Relaxed structures: YSc4Al2N7

Biaxial strain was applied to YSc4Al2N7 in the (100) plane. Positive strain is tensile. The atoms and the rest of the lattice relaxed, so that the only stress is the imposed one.

YSc4Al2N7 (I4mm), unstable to distortion according to a learned potential, relaxed in r2SCAN (VASP):
{"group": "I4mm", "cell": {"a": 3.189, "c": 30.991}, "sites": [["Al", "2a", 0, 0, 0.567], ["Al", "2a", 0, 0, 0.8596], ["N", "2a", 0, 0, 0.0661], ["N", "2a", 0, 0, 0.2187], ["N", "2a", 0, 0, 0.3588], ["N", "2a", 0, 0, 0.5003], ["N", "2a", 0, 0, 0.6347], ["N", "2a", 0, 0, 0.7923], ["N", "2a", 0, 0, 0.9239], ["Sc", "2a", 0, 0, 0.2921], ["Sc", "2a", 0, 0, 0.4271], ["Sc", "2a", 0, 0, 0.7204], ["Sc", "2a", 0, 0, 0.9996], ["Y", "2a", 0, 0, 0.1395]]}

YSc4Al2N7 (I4mm), -0.8% biaxial strain in the (100) plane, relaxed in PBE (VASP):
{"group": "Imm2", "cell": {"a": 3.171, "b": 3.21, "c": 30.921}, "sites": [["Al", "2a", 0, 0, 0.1407], ["Al", "2a", 0, 0, 0.433], ["N", "2a", 0, 0, 0.0758], ["N", "2a", 0, 0, 0.208], ["N", "2a", 0, 0, 0.365], ["N", "2a", 0, 0, 0.4999], ["N", "2a", 0, 0, 0.6412], ["N", "2a", 0, 0, 0.7814], ["N", "2a", 0, 0, 0.9338], ["Sc", "2a", 0, 0, 0.0006], ["Sc", "2a", 0, 0, 0.2795], ["Sc", "2a", 0, 0, 0.5728], ["Sc", "2a", 0, 0, 0.7082], ["Y", "2a", 0, 0, 0.86]]}

YSc4Al2N7 (I4mm), -1.6% biaxial strain in the (100) plane, relaxed in PBE (VASP):
{"group": "Imm2", "cell": {"a": 3.146, "b": 3.223, "c": 30.671}, "sites": [["Al", "2b", 0, 0.5, 0.141], ["Al", "2b", 0, 0.5, 0.4329], ["N", "2b", 0, 0.5, 0.0757], ["N", "2b", 0, 0.5, 0.2081], ["N", "2b", 0, 0.5, 0.364], ["N", "2b", 0, 0.5, 0.4997], ["N", "2b", 0, 0.5, 0.6413], ["N", "2b", 0, 0.5, 0.7815], ["N", "2b", 0, 0.5, 0.9336], ["Sc", "2b", 0, 0.5, 0.0008], ["Sc", "2b", 0, 0.5, 0.2801], ["Sc", "2b", 0, 0.5, 0.5729], ["Sc", "2b", 0, 0.5, 0.7086], ["Y", "2b", 0, 0.5, 0.8599]]}

YSc4Al2N7 (I4mm), -2.4% biaxial strain in the (100) plane, relaxed in PBE (VASP):
{"group": "Imm2", "cell": {"a": 3.12, "b": 3.237, "c": 30.422}, "sites": [["Al", "2a", 0, 0, 0.1412], ["Al", "2a", 0, 0, 0.4328], ["N", "2a", 0, 0, 0.0756], ["N", "2a", 0, 0, 0.2082], ["N", "2a", 0, 0, 0.3632], ["N", "2a", 0, 0, 0.4995], ["N", "2a", 0, 0, 0.6413], ["N", "2a", 0, 0, 0.7816], ["N", "2a", 0, 0, 0.9335], ["Sc", "2a", 0, 0, 0.001], ["Sc", "2a", 0, 0, 0.2806], ["Sc", "2a", 0, 0, 0.5729], ["Sc", "2a", 0, 0, 0.7089], ["Y", "2a", 0, 0, 0.8597]]}

YSc4Al2N7 (I4mm), -2.4% biaxial strain in the (100) plane, relaxed in r2SCAN (VASP):
{"group": "Imm2", "cell": {"a": 3.113, "b": 3.228, "c": 30.248}, "sites": [["Al", "2a", 0, 0, 0.1411], ["Al", "2a", 0, 0, 0.4328], ["N", "2a", 0, 0, 0.0758], ["N", "2a", 0, 0, 0.208], ["N", "2a", 0, 0, 0.3629], ["N", "2a", 0, 0, 0.4992], ["N", "2a", 0, 0, 0.6412], ["N", "2a", 0, 0, 0.7816], ["N", "2a", 0, 0, 0.9335], ["Sc", "2a", 0, 0, 0.001], ["Sc", "2a", 0, 0, 0.2811], ["Sc", "2a", 0, 0, 0.5729], ["Sc", "2a", 0, 0, 0.7089], ["Y", "2a", 0, 0, 0.86]]}

YSc4Al2N7 (I4mm), -2.4% biaxial strain in the (100) plane, other dimensions held, relaxed in PBE (VASP):
{"group": "Imm2", "cell": {"a": 3.12, "b": 3.197, "c": 30.422}, "sites": [["Al", "2a", 0, 0, 0.1411], ["Al", "2a", 0, 0, 0.4327], ["N", "2a", 0, 0, 0.0755], ["N", "2a", 0, 0, 0.2083], ["N", "2a", 0, 0, 0.3634], ["N", "2a", 0, 0, 0.4995], ["N", "2a", 0, 0, 0.6413], ["N", "2a", 0, 0, 0.7817], ["N", "2a", 0, 0, 0.9334], ["Sc", "2a", 0, 0, 0.001], ["Sc", "2a", 0, 0, 0.2806], ["Sc", "2a", 0, 0, 0.5728], ["Sc", "2a", 0, 0, 0.7089], ["Y", "2a", 0, 0, 0.8597]]}
